Relaxed structures: HfNb

The crystal structure of HfNb was changed from CuPt type to CsCl type or Cmmm. The composition was held, and the atoms and the lattice relaxed within each structure's symmetry.

HfNb (Pm-3m), unstable to distortion according to a learned potential, relaxed in PBE (VASP):
{"group": "Pm-3m", "cell": {"a": 3.415}, "sites": [["Hf", "1a", 0, 0, 0], ["Nb", "1b", 0.5, 0.5, 0.5]]}

HfNb (Cmmm), unstable to distortion according to a learned potential, relaxed in PBE (VASP):
{"group": "Cmmm", "cell": {"a": 3.407, "b": 4.865, "c": 4.813}, "sites": [["Hf", "2c", 0, 0.5, 0.5], ["Nb", "2a", 0, 0, 0]]}
